Pt3STe3Se2 (R3)

This crystal was derived from Pt3SSe5 (R3; itself made from PtSe2 by substitution) by replacing 60% of the Se by Te in an ordered pattern.

How was it computed?
We optimised the atoms and lattice with plane-wave r2SCAN+D3(BJ) in our DFT code, keeping the symmetry. For comparison we relaxed it with the hybrid HSE06+D3(BJ) (our DFT code), rVV10 (our DFT code) and SCAN+rVV10 (VASP).

Computing times, on virtual CPUs of a shared AMD EPYC server
Method | k-points | One run
r2SCAN+D3(BJ) (our DFT code) | 6×6×6 | 2.2 min on 1 CPU
r2SCAN+D3(BJ) (VASP) | 6×6×6 | not given
rVV10 (our DFT code) | 6×6×6 | 73 s on 1 CPU
r2SCAN (VASP) | 6×6×6 | not given
SCAN+rVV10 (VASP) | 6×6×6 | not given
HSE06+D3(BJ) (our DFT code) | 6×6×6 | 2.4 min on 8 CPUs
One run is the wall time to compute the 9-atom cell from scratch, at fixed geometry with those k-points, plus any analysis of its bands, orbitals and charges, which differs between methods.

The formation energy's elemental references include the S8 molecule. HSE06+D3(BJ) (our DFT code): In tests on layered crystals, this functional made a layer's own lattice about 1% too small, and put the layers about 3% too close. HSE06+D3(BJ) tends to make a metal's bands too wide and its moments too large, so a GGA is often nearer to measurement. SCAN+rVV10 is the meta-GGA SCAN with nonlocal correlation for dispersion forces. The density of states is a broadened average over interpolated bands, and can be 20% or more from the value at the Fermi level itself.

Where are the atoms?
data_Pt3STe3Se2
_symmetry_space_group_name_H-M 'R3'
_symmetry_Int_Tables_number 146
_cell_length_a 6.71
_cell_length_b 6.71
_cell_length_c 15.258
_cell_angle_alpha 90
_cell_angle_beta 90
_cell_angle_gamma 120
loop_
_atom_site_label
_atom_site_fract_x
_atom_site_fract_y
_atom_site_fract_z
S1 0 0 0.0795
Te1 0.0032 0.3323 0.2454
Se1 0 0 0.4195
Se2 0 0 0.7538
Pt1 0.3289 0.3282 0.0036

What is known of its stability?
At 0 K, r2SCAN+D3(BJ) finds no imaginary vibration at the zone centre.

What does the calculation predict?
Property | r2SCAN+D3(BJ) | HSE06+D3(BJ) | rVV10 | SCAN+rVV10
Formation energy (eV/atom) | −0.421 | −0.477 | −0.348 | −0.495
Volume per atom (Å³) | 22.03 | 20.43 | 23.42 | 21.81
Bulk modulus (GPa) | n/a | n/a | 59 | n/a
Density of states within 0.4 eV of E_F (states/eV per atom) | 0.29 | 0.24 | 0.35 | 0.29
Shear modulus (GPa) | n/a | n/a | 31 | n/a

It has no band gap in r2SCAN+D3(BJ), and the states at the Fermi level are mainly Te p and Pt d. It has none in HSE06+D3(BJ) either.